Relaxed structures: Fe3Al

In Fe3Al, one Al atom in 8 was replaced by Ga, Ge or Pb. All runs used one cell of 32 atoms, in which the atoms and the lattice relaxed.

Ga substituting for Al in Fe3Al (I4/mmm), 1 in 8, spin-polarized, relaxed in PBEsol:
{"group": "I4mm", "cell": {"a": 5.636, "c": 22.83}, "sites": [["Al", "2a", 0, 0, 0.0631], ["Al", "2a", 0, 0, 0.4357], ["Al", "2a", 0, 0, 0.937], ["Al", "4b", 0, 0.5, 0.1867], ["Al", "4b", 0, 0.5, 0.3133], ["Fe", "2a", 0, 0, 0.1875], ["Fe", "2a", 0, 0, 0.3127], ["Fe", "2a", 0, 0, 0.688], ["Fe", "2a", 0, 0, 0.8124], ["Fe", "4b", 0, 0.5, 0.0626], ["Fe", "4b", 0, 0.5, 0.4374], ["Fe", "8c", 0.2486, 0.2486, 0.5], ["Fe", "8c", 0.2492, 0.2492, 0.8749], ["Fe", "8c", 0.2496, 0.2496, 0.25], ["Fe", "8c", 0.2498, 0.2498, 0.1251], ["Ga", "2a", 0, 0, 0.5639]]}

Ge substituting for Al in Fe3Al (I4/mmm), 1 in 8, spin-polarized, relaxed in PBEsol:
{"group": "I4mm", "cell": {"a": 5.636, "c": 22.784}, "sites": [["Al", "2a", 0, 0, 0.063], ["Al", "2a", 0, 0, 0.435], ["Al", "2a", 0, 0, 0.9382], ["Al", "4b", 0, 0.5, 0.1863], ["Al", "4b", 0, 0.5, 0.3133], ["Fe", "2a", 0, 0, 0.1866], ["Fe", "2a", 0, 0, 0.3127], ["Fe", "2a", 0, 0, 0.6885], ["Fe", "2a", 0, 0, 0.8122], ["Fe", "4b", 0, 0.5, 0.0625], ["Fe", "4b", 0, 0.5, 0.4377], ["Fe", "8c", 0.2463, 0.2463, 0.5005], ["Fe", "8c", 0.2481, 0.2481, 0.8751], ["Fe", "8c", 0.2484, 0.2484, 0.6245], ["Fe", "8c", 0.2492, 0.2492, 0.2498], ["Ge", "2a", 0, 0, 0.5641]]}

Pb substituting for Al in Fe3Al (I4/mmm), 1 in 8, spin-polarized, relaxed in PBEsol:
{"group": "I4mm", "cell": {"a": 5.598, "c": 23.827}, "sites": [["Al", "2a", 0, 0, 0.0611], ["Al", "2a", 0, 0, 0.4338], ["Al", "2a", 0, 0, 0.9325], ["Al", "4b", 0, 0.5, 0.1898], ["Al", "4b", 0, 0.5, 0.3132], ["Fe", "2a", 0, 0, 0.1928], ["Fe", "2a", 0, 0, 0.3127], ["Fe", "2a", 0, 0, 0.6903], ["Fe", "2a", 0, 0, 0.8126], ["Fe", "4b", 0, 0.5, 0.0621], ["Fe", "4b", 0, 0.5, 0.4346], ["Fe", "8c", 0.2368, 0.2368, 0.129], ["Fe", "8c", 0.244, 0.244, 0.9959], ["Fe", "8c", 0.2491, 0.2491, 0.7516], ["Fe", "8c", 0.2495, 0.2495, 0.3734], ["Pb", "2a", 0, 0, 0.5651]]}
